Relaxed structures: RbK2Cu3As2

In RbK2Cu3As2, a fraction x of the As atoms was replaced by P. Every composition used one cell of 8 atoms with 2 of these sites, and the atoms and the lattice relaxed.

RbK2Cu3As2 (R-3m), relaxed in LDA (our DFT code):
{"group": "R-3m", "cell": {"a": 5.592, "c": 20.231}, "sites": [["As", "6c", 0, 0, 0.248], ["Cu", "9d", 0, 0.5, 0.5], ["K", "6c", 0, 0, 0.4113], ["Rb", "3a", 0, 0, 0]]}

RbK2Cu3As2 (R-3m), relaxed in r2SCAN+D4 (our DFT code):
{"group": "R-3m", "cell": {"a": 5.749, "c": 20.635}, "sites": [["As", "6c", 0, 0, 0.2463], ["Cu", "9d", 0, 0.5, 0.5], ["K", "6c", 0, 0, 0.4107], ["Rb", "3a", 0, 0, 0]]}

RbK2Cu3As2 (R-3m), relaxed in OFR2 (VASP):
{"group": "R-3m", "cell": {"a": 5.728, "c": 20.549}, "sites": [["As", "6c", 0, 0, 0.2468], ["Cu", "9d", 0, 0.5, 0.5], ["K", "6c", 0, 0, 0.4109], ["Rb", "3a", 0, 0, 0]]}

RbK2Cu3AsP (R3m), relaxed in PBEsol (VASP):
{"group": "R3m", "cell": {"a": 5.692, "c": 20.263}, "sites": [["As", "3a", 0, 0, 0.2454], ["Cu", "9b", 0.0069, 0.5035, 0.4984], ["K", "3a", 0, 0, 0.4112], ["K", "3a", 0, 0, 0.591], ["P", "3a", 0, 0, 0.7558], ["Rb", "3a", 0, 0, 0.0013]]}

RbK2Cu3AsP (R3m), relaxed in LDA (our DFT code):
{"group": "R3m", "cell": {"a": 5.559, "c": 19.963}, "sites": [["As", "3a", 0, 0, 0.7531], ["Cu", "9b", 0.1691, 0.3383, 0.835], ["K", "3a", 0, 0, 0.4091], ["K", "3a", 0, 0, 0.5889], ["P", "3a", 0, 0, 0.2452], ["Rb", "3a", 0, 0, 0.9988]]}

RbK2Cu3AsP (R3m), relaxed in r2SCAN+D4 (our DFT code):
{"group": "R3m", "cell": {"a": 5.715, "c": 20.34}, "sites": [["As", "3a", 0, 0, 0.2448], ["Cu", "9b", 0.0077, 0.5039, 0.4986], ["K", "3a", 0, 0, 0.4107], ["K", "3a", 0, 0, 0.5914], ["P", "3a", 0, 0, 0.7562], ["Rb", "3a", 0, 0, 0.0013]]}

RbK2Cu3AsP (R3m), relaxed in OFR2 (VASP):
{"group": "R3m", "cell": {"a": 5.687, "c": 20.239}, "sites": [["As", "3a", 0, 0, 0.2455], ["Cu", "9b", 0.008, 0.504, 0.4986], ["K", "3a", 0, 0, 0.4108], ["K", "3a", 0, 0, 0.5911], ["P", "3a", 0, 0, 0.7555], ["Rb", "3a", 0, 0, 0.0012]]}

RbK2Cu3P2 (R-3m), relaxed in r2SCAN (our DFT code):
{"group": "R-3m", "cell": {"a": 5.707, "c": 20.135}, "sites": [["Cu", "9d", 0, 0.5, 0.5], ["K", "6c", 0, 0, 0.4088], ["P", "6c", 0, 0, 0.2417], ["Rb", "3a", 0, 0, 0]]}

RbK2Cu3P2 (R-3m), relaxed in r2SCAN+D4 (our DFT code):
{"group": "R-3m", "cell": {"a": 5.668, "c": 20.081}, "sites": [["Cu", "9d", 0, 0.5, 0.5], ["K", "6c", 0, 0, 0.4086], ["P", "6c", 0, 0, 0.2424], ["Rb", "3a", 0, 0, 0]]}

RbK2Cu3P2 (R-3m), relaxed in OFR2 (VASP):
{"group": "R-3m", "cell": {"a": 5.646, "c": 20.001}, "sites": [["Cu", "9d", 0, 0.5, 0.5], ["K", "6c", 0, 0, 0.4089], ["P", "6c", 0, 0, 0.243], ["Rb", "3a", 0, 0, 0]]}
